Relaxed structures: ScSbSeTe2

The amount of P in ScSbSeTe2 was varied, by putting it in place of one Se atom in cells of 35 and 20 atoms. In each cell the atoms and the lattice relaxed.

P substituting for Se in ScSbSeTe2 (R3m), 14.3% P, relaxed in PBE+D3(BJ) (VASP):
{"group": "R3", "cell": {"a": 10.734, "c": 29.068}, "sites": [["P", "3a", 0, 0, 0.0756], ["Sb", "3a", 0, 0, 0.2564], ["Sb", "9b", 0.0473, 0.8096, 0.9245], ["Sb", "9b", 0.1389, 0.4297, 0.2566], ["Sc", "3a", 0, 0, 0.4532], ["Sc", "9b", 0.0459, 0.8176, 0.1174], ["Sc", "9b", 0.1438, 0.4281, 0.453], ["Se", "9b", 0.0486, 0.811, 0.7428], ["Se", "9b", 0.1423, 0.4295, 0.0761], ["Te", "3a", 0, 0, 0.6499], ["Te", "3a", 0, 0, 0.8498], ["Te", "9b", 0.0449, 0.8066, 0.516], ["Te", "9b", 0.0498, 0.8108, 0.3168], ["Te", "9b", 0.1431, 0.4286, 0.8494], ["Te", "9b", 0.1451, 0.4313, 0.6524]]}

P substituting for Se in ScSbSeTe2 (R3m), 25% P, relaxed in PBE+D3(BJ) (VASP):
{"group": "R3m", "cell": {"a": 8.09, "c": 28.889}, "sites": [["P", "3a", 0, 0, 0.2175], ["Sb", "3a", 0, 0, 0.4038], ["Sb", "9b", 0.1684, 0.3368, 0.7338], ["Sc", "3a", 0, 0, 0.5956], ["Sc", "9b", 0.1724, 0.3447, 0.9267], ["Se", "9b", 0.0021, 0.501, 0.2176], ["Te", "3a", 0, 0, 0.7936], ["Te", "3a", 0, 0, 0.9898], ["Te", "9b", 0.0019, 0.5009, 0.9919], ["Te", "9b", 0.0055, 0.5027, 0.7966]]}
